Relaxed structures: GeS

The amount of Ag in GeS was varied, by putting it in place of one Ge atom in cells of 32, 16 and 8 atoms. In each cell the atoms and the lattice relaxed.

Ag substituting for Ge in GeS (Pnma), 6.25% Ag, relaxed in rev-vdW-DF2 (VASP):
32
Lattice="0.0124 7.3456 4.3124 0.0124 -7.3456 4.3124 10.5198 0 0.0286" pbc="T T T"
Ge 3.961 0.918 0.565
Ag 9.36 0.918 1.303
S 6.793 -2.717 2.15
S 3.666 -0.917 2.178
S 6.969 0.918 2.237
S 3.666 2.753 2.178
Ge 1.266 -4.577 2.722
Ge 1.261 -0.905 2.744
Ge 1.261 2.742 2.744
Ge 6.628 -4.545 3.815
Ge 6.565 -0.875 3.773
Ge 6.565 2.711 3.773
Ge 6.628 6.382 3.815
S 9.001 -4.398 4.187
S 9.001 6.235 4.187
S 1.55 -6.427 4.346
S 1.577 -2.739 4.34
S 1.577 4.576 4.34
S 8.945 -0.874 4.381
S 1.604 0.918 4.373
S 8.945 2.711 4.381
Ge 3.986 -2.741 4.89
Ge 3.993 0.918 4.911
Ge 3.986 4.577 4.89
Ge 9.22 -2.751 5.926
Ge 9.22 4.588 5.926
Ge 9.198 0.918 6.006
S 6.806 -2.792 6.462
S 3.694 -0.915 6.521
S 6.835 0.918 6.52
S 3.694 2.752 6.521
Ge 1.279 -0.932 7.034

Ag substituting for Ge in GeS (Pnma), 6.25% Ag, relaxed in LDA (CP2K):
32
Lattice="0.0111 7.1863 4.2181 0.0111 -7.1863 4.2181 10.0654 0 0.0261" pbc="T T T"
Ge 3.867 0.898 0.551
Ag 9.19 0.898 1.286
Ge 8.842 -2.683 1.598
S 6.461 -2.664 2.107
S 3.502 -0.886 2.116
S 3.502 2.683 2.116
S 6.76 0.898 2.153
Ge 1.097 -0.865 2.72
Ge 1.097 2.662 2.72
Ge 6.221 -0.842 3.654
Ge 6.221 2.639 3.654
Ge 6.275 -4.46 3.751
Ge 6.275 6.257 3.751
S 8.605 -4.314 4.096
S 8.605 6.111 4.096
S 1.499 -6.288 4.18
S 1.479 -2.682 4.232
S 1.479 4.478 4.232
S 8.563 -0.868 4.32
S 1.518 0.898 4.329
S 8.563 2.665 4.32
Ge 3.87 -2.687 4.773
Ge 3.889 0.898 4.805
Ge 3.87 4.484 4.773
Ge 8.853 -2.706 5.816
Ge 8.829 0.898 5.906
S 6.472 -2.726 6.325
S 3.567 -0.907 6.373
S 6.493 0.898 6.394
S 3.567 2.704 6.373
Ge 1.18 -0.926 6.83
Ge 1.18 2.722 6.83

Ag substituting for Ge in GeS (Pnma), 25% Ag, relaxed in rev-vdW-DF2 (VASP):
8
Lattice="0 3.6974 0 -0.0118 0 3.8394 11.0087 0 -0.03" pbc="T T T"
S 1.398 0.924 0.794
Ag 9.695 0.924 0.801
Ge 4.161 0.924 1.108
S 6.739 0.924 1.167
S 9.483 2.773 2.728
Ge 7.072 2.773 2.836
Ge 1.447 2.773 2.948
S 3.993 2.773 2.857

Ag substituting for Ge in GeS (Pnma), 25% Ag, relaxed in LDA (Quantum ESPRESSO):
8
Lattice="0 3.671 0 -0.0192 0 3.6807 10.5844 0 -0.0513" pbc="T T T"
Ag 9.291 0.918 0.825
S 1.369 0.918 0.876
Ge 3.969 0.918 0.933
S 6.524 0.918 0.978
Ge 6.737 2.753 2.694
S 9.182 2.753 2.671
Ge 1.309 2.753 2.772
S 3.88 2.753 2.768
